Relaxed structures: HfZrNi2Si4

Biaxial strain was applied to HfZrNi2Si4 in the (001) plane. Positive strain is tensile. Indices refer to the conventional cell of the ordered crystal (Pm). The atoms and the rest of the lattice relaxed, so that the only stress is the imposed one.

HfZrNi2Si4 (Pm), relaxed in PBEsol (Quantum ESPRESSO):
{"group": "Pm", "cell": {"a": 5.149, "b": 3.844, "c": 5.625, "beta": 90.05}, "sites": [["Hf", "1b", 0.1335, 0.5, 0.8428], ["Ni", "1a", 0.8648, 0, 0.1473], ["Ni", "1b", 0.3589, 0.5, 0.3508], ["Si", "1a", 0.1412, 0, 0.5045], ["Si", "1a", 0.3623, 0, 0.1126], ["Si", "1b", 0.6415, 0.5, 0.9972], ["Si", "1b", 0.8642, 0.5, 0.3874], ["Zr", "1a", 0.6336, 0, 0.6575]]}

HfZrNi2Si4 (Pm), -0.75% biaxial strain in the (001) plane, relaxed in PBEsol (Quantum ESPRESSO):
{"group": "Pm", "cell": {"a": 5.11, "b": 3.815, "c": 5.673, "beta": 90.05}, "sites": [["Hf", "1b", 0.1331, 0.5, 0.8402], ["Ni", "1a", 0.8669, 0, 0.1474], ["Ni", "1b", 0.362, 0.5, 0.3509], ["Si", "1a", 0.1417, 0, 0.5032], ["Si", "1a", 0.3598, 0, 0.1115], ["Si", "1b", 0.642, 0.5, 0.9982], ["Si", "1b", 0.8613, 0.5, 0.3885], ["Zr", "1a", 0.6332, 0, 0.6602]]}

HfZrNi2Si4 (Pm), +0.75% biaxial strain in the (001) plane, relaxed in PBEsol (Quantum ESPRESSO):
{"group": "Pm", "cell": {"a": 5.187, "b": 3.872, "c": 5.578, "beta": 90.06}, "sites": [["Hf", "1b", 0.1339, 0.5, 0.8453], ["Ni", "1a", 0.8624, 0, 0.147], ["Ni", "1b", 0.3554, 0.5, 0.3509], ["Si", "1a", 0.1408, 0, 0.5056], ["Si", "1a", 0.3651, 0, 0.1137], ["Si", "1b", 0.6411, 0.5, 0.9962], ["Si", "1b", 0.8674, 0.5, 0.3863], ["Zr", "1a", 0.6339, 0, 0.6549]]}

HfZrNi2Si4 (Pm), +1.5% biaxial strain in the (001) plane, relaxed in PBEsol (Quantum ESPRESSO):
{"group": "Pm", "cell": {"a": 5.226, "b": 3.901, "c": 5.533, "beta": 90.06}, "sites": [["Hf", "1b", 0.1342, 0.5, 0.8477], ["Ni", "1a", 0.8598, 0, 0.1468], ["Ni", "1b", 0.3515, 0.5, 0.3509], ["Si", "1a", 0.1404, 0, 0.5066], ["Si", "1a", 0.3683, 0, 0.1147], ["Si", "1b", 0.6407, 0.5, 0.9956], ["Si", "1b", 0.8709, 0.5, 0.3853], ["Zr", "1a", 0.6342, 0, 0.6524]]}

HfZrNi2Si4 (Pm), +1.5% biaxial strain in the (001) plane, other dimensions held, relaxed in PBEsol (Quantum ESPRESSO):
{"group": "Pm", "cell": {"a": 5.226, "b": 3.901, "c": 5.626, "beta": 90.06}, "sites": [["Hf", "1b", 0.135, 0.5, 0.8453], ["Ni", "1a", 0.8608, 0, 0.1481], ["Ni", "1b", 0.353, 0.5, 0.3497], ["Si", "1a", 0.1418, 0, 0.5056], ["Si", "1a", 0.3649, 0, 0.1138], ["Si", "1b", 0.6421, 0.5, 0.9964], ["Si", "1b", 0.8675, 0.5, 0.3861], ["Zr", "1a", 0.6349, 0, 0.655]]}
